Relaxed structures: Ti4IrAg

Hydrostatic pressure was applied to Ti4IrAg. The atoms and the lattice relaxed at each pressure.

Ti4IrAg (P4/mmm), relaxed in vdW-DF3-opt2 (Quantum ESPRESSO):
{"group": "P4/mmm", "cell": {"a": 3.011, "c": 10.668}, "sites": [["Ag", "1d", 0.5, 0.5, 0.5], ["Ir", "1a", 0, 0, 0], ["Ti", "2g", 0, 0, 0.3179], ["Ti", "2h", 0.5, 0.5, 0.1515]]}

Ti4IrAg (P4/mmm), at 2 GPa, relaxed in r2SCAN (our DFT code):
{"group": "P4/mmm", "cell": {"a": 3.005, "c": 10.685}, "sites": [["Ag", "1d", 0.5, 0.5, 0.5], ["Ir", "1a", 0, 0, 0], ["Ti", "2g", 0, 0, 0.3183], ["Ti", "2h", 0.5, 0.5, 0.1512]]}

Ti4IrAg (P4/mmm), at 2 GPa, relaxed in PBEsol (our DFT code):
{"group": "P4/mmm", "cell": {"a": 2.987, "c": 10.544}, "sites": [["Ag", "1d", 0.5, 0.5, 0.5], ["Ir", "1a", 0, 0, 0], ["Ti", "2g", 0, 0, 0.3189], ["Ti", "2h", 0.5, 0.5, 0.1521]]}

Ti4IrAg (P4/mmm), at 2 GPa, relaxed in vdW-DF3-opt2 (Quantum ESPRESSO):
{"group": "P4/mmm", "cell": {"a": 3.001, "c": 10.6}, "sites": [["Ag", "1d", 0.5, 0.5, 0.5], ["Ir", "1a", 0, 0, 0], ["Ti", "2g", 0, 0, 0.3185], ["Ti", "2h", 0.5, 0.5, 0.1521]]}

Ti4IrAg (P4/mmm), at 2 GPa, relaxed in r2SCAN+SOC (our DFT code):
{"group": "P4/mmm", "cell": {"a": 3.004, "c": 10.687}, "sites": [["Ag", "1d", 0.5, 0.5, 0.5], ["Ir", "1a", 0, 0, 0], ["Ti", "2g", 0, 0, 0.3183], ["Ti", "2h", 0.5, 0.5, 0.1513]]}

Ti4IrAg (P4/mmm), at 2 GPa, relaxed in HSE06 (our DFT code):
{"group": "P4/mmm", "cell": {"a": 2.981, "c": 10.834}, "sites": [["Ag", "1d", 0.5, 0.5, 0.5], ["Ir", "1a", 0, 0, 0], ["Ti", "2g", 0, 0, 0.3153], ["Ti", "2h", 0.5, 0.5, 0.1502]]}

Ti4IrAg (P4/mmm), at 4 GPa, relaxed in r2SCAN (our DFT code):
{"group": "P4/mmm", "cell": {"a": 2.996, "c": 10.614}, "sites": [["Ag", "1d", 0.5, 0.5, 0.5], ["Ir", "1a", 0, 0, 0], ["Ti", "2g", 0, 0, 0.3188], ["Ti", "2h", 0.5, 0.5, 0.1518]]}

Ti4IrAg (P4/mmm), at 4 GPa, relaxed in PBEsol (our DFT code):
{"group": "P4/mmm", "cell": {"a": 2.978, "c": 10.479}, "sites": [["Ag", "1d", 0.5, 0.5, 0.5], ["Ir", "1a", 0, 0, 0], ["Ti", "2g", 0, 0, 0.3194], ["Ti", "2h", 0.5, 0.5, 0.1526]]}

Ti4IrAg (P4/mmm), at 4 GPa, relaxed in vdW-DF3-opt2 (Quantum ESPRESSO):
{"group": "P4/mmm", "cell": {"a": 2.992, "c": 10.532}, "sites": [["Ag", "1d", 0.5, 0.5, 0.5], ["Ir", "1a", 0, 0, 0], ["Ti", "2g", 0, 0, 0.319], ["Ti", "2h", 0.5, 0.5, 0.1527]]}

Ti4IrAg (P4/mmm), at 4 GPa, relaxed in r2SCAN+SOC (our DFT code):
{"group": "P4/mmm", "cell": {"a": 2.995, "c": 10.618}, "sites": [["Ag", "1d", 0.5, 0.5, 0.5], ["Ir", "1a", 0, 0, 0], ["Ti", "2g", 0, 0, 0.3189], ["Ti", "2h", 0.5, 0.5, 0.1518]]}

Ti4IrAg (P4/mmm), at 4 GPa, relaxed in HSE06 (our DFT code):
{"group": "P4/mmm", "cell": {"a": 2.973, "c": 10.756}, "sites": [["Ag", "1d", 0.5, 0.5, 0.5], ["Ir", "1a", 0, 0, 0], ["Ti", "2g", 0, 0, 0.3161], ["Ti", "2h", 0.5, 0.5, 0.1508]]}

Ti4IrAg (P4/mmm), at 8 GPa, relaxed in r2SCAN (our DFT code):
{"group": "P4/mmm", "cell": {"a": 2.979, "c": 10.489}, "sites": [["Ag", "1d", 0.5, 0.5, 0.5], ["Ir", "1a", 0, 0, 0], ["Ti", "2g", 0, 0, 0.3198], ["Ti", "2h", 0.5, 0.5, 0.1529]]}

Ti4IrAg (P4/mmm), at 8 GPa, relaxed in PBEsol (our DFT code):
{"group": "P4/mmm", "cell": {"a": 2.962, "c": 10.361}, "sites": [["Ag", "1d", 0.5, 0.5, 0.5], ["Ir", "1a", 0, 0, 0], ["Ti", "2g", 0, 0, 0.3203], ["Ti", "2h", 0.5, 0.5, 0.1537]]}

Ti4IrAg (P4/mmm), at 8 GPa, relaxed in vdW-DF3-opt2 (Quantum ESPRESSO):
{"group": "P4/mmm", "cell": {"a": 2.974, "c": 10.411}, "sites": [["Ag", "1d", 0.5, 0.5, 0.5], ["Ir", "1a", 0, 0, 0], ["Ti", "2g", 0, 0, 0.32], ["Ti", "2h", 0.5, 0.5, 0.1537]]}

Ti4IrAg (P4/mmm), at 8 GPa, relaxed in r2SCAN+SOC (our DFT code):
{"group": "P4/mmm", "cell": {"a": 2.978, "c": 10.493}, "sites": [["Ag", "1d", 0.5, 0.5, 0.5], ["Ir", "1a", 0, 0, 0], ["Ti", "2g", 0, 0, 0.3199], ["Ti", "2h", 0.5, 0.5, 0.1529]]}

Ti4IrAg (P4/mmm), at 8 GPa, relaxed in HSE06 (our DFT code):
{"group": "P4/mmm", "cell": {"a": 2.959, "c": 10.617}, "sites": [["Ag", "1d", 0.5, 0.5, 0.5], ["Ir", "1a", 0, 0, 0], ["Ti", "2g", 0, 0, 0.3175], ["Ti", "2h", 0.5, 0.5, 0.1519]]}
